Relaxed structures: W3MoS8

In W3MoS8, one S atom in 16 (site 2 of 4) was replaced by P or Br. All runs used one cell of 24 atoms, in which the atoms and the lattice relaxed.

P substituting for S (site 2 of 4) in W3MoS8 (Pmm2), 1 in 16, relaxed in PBE+D3(BJ) (VASP):
24
Lattice="0 6.3277 0 -5.4801 -3.1639 0.0013 -0.003 0 11.9249" pbc="T T T"
S -3.661 -0.012 1.542
S -0.9 1.582 1.541
S -3.661 3.176 1.542
S -0.914 4.746 1.545
S -4.568 -1.582 4.429
S -1.829 0.003 4.423
S -4.564 1.582 4.423
S -1.829 3.161 4.423
W -3.648 0.001 5.992
Mo -0.92 1.582 5.993
W -3.648 3.163 5.992
Mo -0.918 4.746 5.982
S -4.567 -1.582 7.55
S -1.821 -0.01 7.553
S -4.577 1.582 7.552
S -1.821 3.174 7.553
S -3.656 0.003 10.343
S -0.922 1.582 10.342
S -3.656 3.16 10.343
P -0.918 4.746 10.309
W -4.571 -1.582 11.896
W -1.828 -0.004 11.899
W -4.576 1.582 11.899
W -1.828 3.168 11.899

Br substituting for S (site 2 of 4) in W3MoS8 (Pmm2), 1 in 16, spin-polarized, relaxed in PBE+D3(BJ) (VASP):
24
Lattice="0 6.3077 0 -5.4623 -3.1538 0.0008 -0.0019 0 12.2117" pbc="T T T"
W -4.553 -1.577 0.046
W -1.829 0.013 0.048
W -1.829 3.14 0.048
W -4.538 1.577 0.05
S -3.635 0.012 1.628
S -0.925 1.577 1.627
S -3.635 3.142 1.628
S -0.912 4.731 1.597
S -4.552 -1.577 4.514
S -1.82 -0.003 4.517
S -4.554 1.577 4.519
S -1.82 3.156 4.517
W -3.637 -0.003 6.087
Mo -0.912 1.577 6.087
W -3.637 3.157 6.087
Mo -0.915 4.731 6.092
S -4.551 -1.577 7.665
S -1.824 0.005 7.659
S -4.545 1.577 7.656
S -1.824 3.149 7.659
Br -0.918 4.731 10.372
S -3.647 -0.003 10.675
S -0.909 1.577 10.675
S -3.647 3.157 10.675
